Relaxed structures: Ba2PtCu

Superlattices of Ba2PtCu and Ba2PtAu were built with (0001) interfaces. Each has n planes of Cu and then n of Au, and n was varied. Each stands free: its atoms and lattice relaxed, so the two kinds of layer share one in-plane lattice. The two pure crystals are given unstrained, in the same structure.

Ba2PtCu (R3m), relaxed in PBEsol (VASP):
{"group": "R3m", "cell": {"a": 4.444, "c": 24.46}, "sites": [["Ba", "3a", 0, 0, 0], ["Ba", "3a", 0, 0, 0.8385], ["Cu", "3a", 0, 0, 0.2525], ["Pt", "3a", 0, 0, 0.586]]}

Ba2PtCu (R3m), relaxed in r2SCAN+SOC (our DFT code):
{"group": "R3m", "cell": {"a": 4.488, "c": 25.378}, "sites": [["Ba", "3a", 0, 0, 0.8397], ["Ba", "3a", 0, 0, 0.9987], ["Cu", "3a", 0, 0, 0.2525], ["Pt", "3a", 0, 0, 0.586]]}

Ba4Pt2CuAu (R3m), 1 + 1 superlattice, relaxed in PBEsol (VASP):
{"group": "R3m", "cell": {"a": 4.588, "c": 48.312}, "sites": [["Au", "3a", 0, 0, 0.3738], ["Ba", "3a", 0, 0, 0.0811], ["Ba", "3a", 0, 0, 0.5011], ["Ba", "3a", 0, 0, 0.5797], ["Ba", "3a", 0, 0, 0.9996], ["Cu", "3a", 0, 0, 0.8738], ["Pt", "3a", 0, 0, 0.207], ["Pt", "3a", 0, 0, 0.7068]]}

Ba4Pt2CuAu (R3m), 1 + 1 superlattice, relaxed in r2SCAN+SOC (our DFT code):
{"group": "R3m", "cell": {"a": 4.624, "c": 50.268}, "sites": [["Au", "3a", 0, 0, 0.6262], ["Ba", "3a", 0, 0, 0.4208], ["Ba", "3a", 0, 0, 0.4983], ["Ba", "3a", 0, 0, 0.9195], ["Ba", "3a", 0, 0, 0.9998], ["Cu", "3a", 0, 0, 0.1262], ["Pt", "3a", 0, 0, 0.2932], ["Pt", "3a", 0, 0, 0.793]]}

Ba4Pt2CuAu (R3m), 2 + 2 superlattice, relaxed in r2SCAN (our DFT code):
{"group": "R3m", "cell": {"a": 4.647, "c": 100.552}, "sites": [["Au", "3a", 0, 0, 0.3133], ["Au", "3a", 0, 0, 0.5628], ["Ba", "3a", 0, 0, 0.2098], ["Ba", "3a", 0, 0, 0.2494], ["Ba", "3a", 0, 0, 0.4604], ["Ba", "3a", 0, 0, 0.4989], ["Ba", "3a", 0, 0, 0.7107], ["Ba", "3a", 0, 0, 0.7493], ["Ba", "3a", 0, 0, 0.9602], ["Ba", "3a", 0, 0, 0.9998], ["Cu", "3a", 0, 0, 0.0633], ["Cu", "3a", 0, 0, 0.8129], ["Pt", "3a", 0, 0, 0.1463], ["Pt", "3a", 0, 0, 0.3967], ["Pt", "3a", 0, 0, 0.6469], ["Pt", "3a", 0, 0, 0.8964]]}

Ba4Pt2CuAu (R3m), 2 + 2 superlattice, relaxed in PBEsol (VASP):
{"group": "R3m", "cell": {"a": 4.589, "c": 96.781}, "sites": [["Au", "3a", 0, 0, 0.4372], ["Au", "3a", 0, 0, 0.6866], ["Ba", "3a", 0, 0, 0.0402], ["Ba", "3a", 0, 0, 0.2503], ["Ba", "3a", 0, 0, 0.2896], ["Ba", "3a", 0, 0, 0.5008], ["Ba", "3a", 0, 0, 0.5401], ["Ba", "3a", 0, 0, 0.7501], ["Ba", "3a", 0, 0, 0.7908], ["Ba", "3a", 0, 0, 0.9996], ["Cu", "3a", 0, 0, 0.1872], ["Cu", "3a", 0, 0, 0.9366], ["Pt", "3a", 0, 0, 0.1037], ["Pt", "3a", 0, 0, 0.3531], ["Pt", "3a", 0, 0, 0.6032], ["Pt", "3a", 0, 0, 0.8538]]}

Ba2PtAu (R3m), relaxed in PBEsol (VASP):
{"group": "R3m", "cell": {"a": 4.69, "c": 23.957}, "sites": [["Au", "3a", 0, 0, 0.7478], ["Ba", "3a", 0, 0, 0.001], ["Ba", "3a", 0, 0, 0.1605], ["Pt", "3a", 0, 0, 0.4136]]}

Ba2PtAu (R3m), relaxed in r2SCAN+SOC (our DFT code):
{"group": "R3m", "cell": {"a": 4.721, "c": 24.969}, "sites": [["Au", "3a", 0, 0, 0.2523], ["Ba", "3a", 0, 0, 0.8406], ["Ba", "3a", 0, 0, 0.9979], ["Pt", "3a", 0, 0, 0.5862]]}
